Relaxed structures: GaBP2

One point defect at a time was put into strained GaBP2: P vacancy (next to 3 B and 1 Ga); Ga vacancy; Cu interstitial. The perfect cell has 28 atoms. Its lattice was held, and the atoms relaxed.

A neutral P vacancy (next to 3 B and 1 Ga) in GaBP2 (R3m), under +1% of biaxial strain in the (0001) plane ({111} on the underlying cubic axes), 28-atom cell, spin-polarized, relaxed in PBE (VASP):
{"group": "R3", "cell": {"a": 9.474, "c": 17.677}, "sites": [["B", "3a", 0, 0, 0.6437], ["B", "9b", 0.0394, 0.2312, 0.3052], ["B", "9b", 0.0956, 0.7267, 0.6393], ["Ga", "3a", 0, 0, 0.108], ["Ga", "9b", 0.0499, 0.2446, 0.8133], ["Ga", "9b", 0.1428, 0.7158, 0.1442], ["P", "3a", 0, 0, 0.5327], ["P", "9b", 0.0461, 0.2315, 0.6776], ["P", "9b", 0.0468, 0.2217, 0.1936], ["P", "9b", 0.1388, 0.7011, 0.009], ["P", "9b", 0.1461, 0.7155, 0.5367]]}

A neutral Ga vacancy in GaBP2 (R3m), under +1% of biaxial strain in the (0001) plane ({111} on the underlying cubic axes), 28-atom cell, spin-polarized, relaxed in PBE (VASP):
{"group": "R3", "cell": {"a": 9.474, "c": 17.677}, "sites": [["B", "3a", 0, 0, 0.6405], ["B", "9b", 0.0455, 0.2315, 0.3071], ["B", "9b", 0.1491, 0.7148, 0.6403], ["Ga", "9b", 0.0584, 0.2521, 0.8082], ["Ga", "9b", 0.1435, 0.7297, 0.1439], ["P", "3a", 0, 0, 0.012], ["P", "3a", 0, 0, 0.5291], ["P", "9b", 0.036, 0.191, 0.1967], ["P", "9b", 0.0468, 0.2408, 0.6735], ["P", "9b", 0.1424, 0.7162, 0.01], ["P", "9b", 0.1471, 0.7221, 0.529]]}

A neutral Cu interstitial in GaBP2 (R3m), under +1% of biaxial strain in the (0001) plane ({111} on the underlying cubic axes), 28-atom cell, spin-polarized, relaxed in PBE (VASP):
{"group": "R3", "cell": {"a": 9.474, "c": 17.677}, "sites": [["B", "3a", 0, 0, 0.496], ["B", "9b", 0.0113, 0.2591, 0.1658], ["B", "9b", 0.1524, 0.7186, 0.4997], ["Cu", "3a", 0, 0, 0.1819], ["Ga", "3a", 0, 0, 0.0054], ["Ga", "9b", 0.046, 0.2339, 0.6651], ["Ga", "9b", 0.1428, 0.7247, 0.0049], ["P", "3a", 0, 0, 0.3843], ["P", "3a", 0, 0, 0.8688], ["P", "9b", 0.0361, 0.2365, 0.0597], ["P", "9b", 0.0566, 0.2362, 0.5325], ["P", "9b", 0.1417, 0.7527, 0.8737], ["P", "9b", 0.1427, 0.7136, 0.3886]]}
